Crystal record: PdGa2F8 (C2/m)

This crystal was modelled from PdB2F8 (C2/m) by replacing B by Ga.

Method
Structure relaxed by rev-vdW-DF2 in the program Quantum ESPRESSO. Also run on that structure: the hybrid HSE06 (VASP) and the hybrid HSE12s (VASP). Relaxed separately: r2SCAN+rVV10 (VASP).

Computing times, on virtual CPUs of a shared Intel Xeon server
Method | k-points | One run
rev-vdW-DF2 (Quantum ESPRESSO) | 5×5×6 | 4.2 min on 8 CPUs
r2SCAN+rVV10 (VASP) | 5×5×6 | not given
HSE06 (VASP) | 2×2×3 | not given
HSE12s (VASP) | 2×2×3 | not given
PBEsol+DMFT (w2dynamics) | 8×8×8 | not given
One run is the wall time to compute the 11-atom cell from scratch, at fixed geometry with those k-points, plus any analysis of its bands, orbitals and charges, which differs between methods. DMFT's k-points and times are for primitive cells, which can have fewer atoms, and one run covers its bands and all the iterations of its loop.

An atom moved by 0.8 Å as the cell relaxed, so its bonds may not be those that it was built with. The cell's proportions changed by 34% as it relaxed. A machine-learned potential finds that this structure, once disturbed, distorts and gains at least 192 meV per atom. HSE12s is a refit of the screened hybrid HSE06, with more exact exchange of half the range. A review of the runs doubts the band gap from rev-vdW-DF2 (Quantum ESPRESSO), r2SCAN+rVV10 (VASP), HSE06 (VASP) and HSE12s (VASP), as a missing or small moment may come from starting with too little spin, or none.

Structure
data_PdGa2F8
_symmetry_space_group_name_H-M 'C2/m'
_symmetry_Int_Tables_number 12
_cell_length_a 11.363
_cell_length_b 5.278
_cell_length_c 4.855
_cell_angle_alpha 90
_cell_angle_beta 113.23
_cell_angle_gamma 90
loop_
_atom_site_label
_atom_site_fract_x
_atom_site_fract_y
_atom_site_fract_z
Ga1 0.2633 0 0.6939
F1 0.8332 0 0.0313
F2 0.3947 0 0.0483
F3 0.1391 0.2441 0.4557
Pd1 0 0 0

Ga has 6 F at 1.78 to 2.05 Å.

Properties
Property | Method and value
Band gap (eV) | rev-vdW-DF2 gives 0.38, HSE06 gives 2.77, r2SCAN+rVV10 gives 0.70, HSE12s gives 3.54
Formation energy (eV/atom) | rev-vdW-DF2 gives −1.999, r2SCAN+rVV10 gives −2.260
Volume per atom (Å³) | rev-vdW-DF2 gives 12.16, r2SCAN+rVV10 gives 11.48

In rev-vdW-DF2 the gap is indirect; the valence edge is mainly Pd d; the conduction edge is mainly Pd d and F p. Dynamical mean-field theory (PBEsol+DMFT in w2dynamics; U = 5.2 eV and J = 0.7 eV on Pd d; a static U of 12 eV on F p) describes the paramagnet at 600 K. Such results depend on U and J, and a gap is typically 0.6 eV off. The paramagnet is an insulator, whose states are 97% Pd d just below the gap and 92% just above. It has a gap of about 3.6 eV and unscreened d moments of up to 1.9 μB.